Computed properties of Tl5BiSe4 (C2/m)

The starting structure is a calculated one from the Alexandria database (agm003654047).

The geometry is from PBEsol (VASP, 450 eV cutoff) under symmetry constraints. Single-point runs followed with the hybrid HSE06 (VASP) and r2SCAN (VASP). Values from the machine-learned potential PET-OMat-S follow a separate relaxation.

Computing times, on virtual CPUs of a shared Intel Xeon server
Method | k-points | One run
PBEsol (VASP) | 6×3×6 | 6.5 min on 1 CPU
r2SCAN (VASP) | 6×3×6 | 7.4 min on 2 CPUs
HSE06 (VASP) | 3×2×3 | 3.7 min on 16 CPUs
PET-OMat-S | n/a | under 1 s on 1 CPU
One run is the wall time to compute the 10-atom cell from scratch, at fixed geometry with those k-points, plus any analysis of its bands, orbitals and charges, which differs between methods.

Spin-orbit coupling is left out of the properties listed below, though the crystal holds Bi and Tl.

The crystal is monoclinic (C2/m). Its primitive cell in extended XYZ format, in Å:
10
Lattice="0 4.3024 0 -3.31 0 7.6476 9.2364 -2.1512 -0.2158" pbc="T T T"
Se 1.249 0 4.044
Se 4.677 2.151 3.388
Se 7.743 0 1.589
Se -1.816 2.151 5.843
Tl 0 0 0
Tl 4.819 0 1.271
Tl 1.108 2.151 6.161
Tl 4.089 0 5.359
Tl 1.837 2.151 2.073
Bi -1.655 0 3.824

Bi has 6 Se at 2.91 to 2.95 Å.

Property | Method and value
Band gap (eV) | PBEsol gives 0.14, HSE06 gives 0.56, r2SCAN gives 0.45
Formation energy (eV/atom) | PBEsol gives −0.334, PET-OMat-S gives −0.394
Volume per atom (Å³) | PBEsol gives 30.08, PET-OMat-S gives 34.09
Bulk modulus (GPa) | PBEsol gives 23, PET-OMat-S gives 12
Harmonic-mean electron mass (m_e) | r2SCAN gives 0.220
Harmonic-mean hole mass (m_e) | r2SCAN gives 0.35
Shear modulus (GPa) | PBEsol gives 11, PET-OMat-S gives 8
Debye temperature from elasticity (K) | PBEsol gives 120, PET-OMat-S gives 102
Highest TO phonon at Γ (cm⁻¹) | PBEsol gives 147, PET-OMat-S gives 140

At 0 K, PBEsol finds a vibration that is very soft or unstable.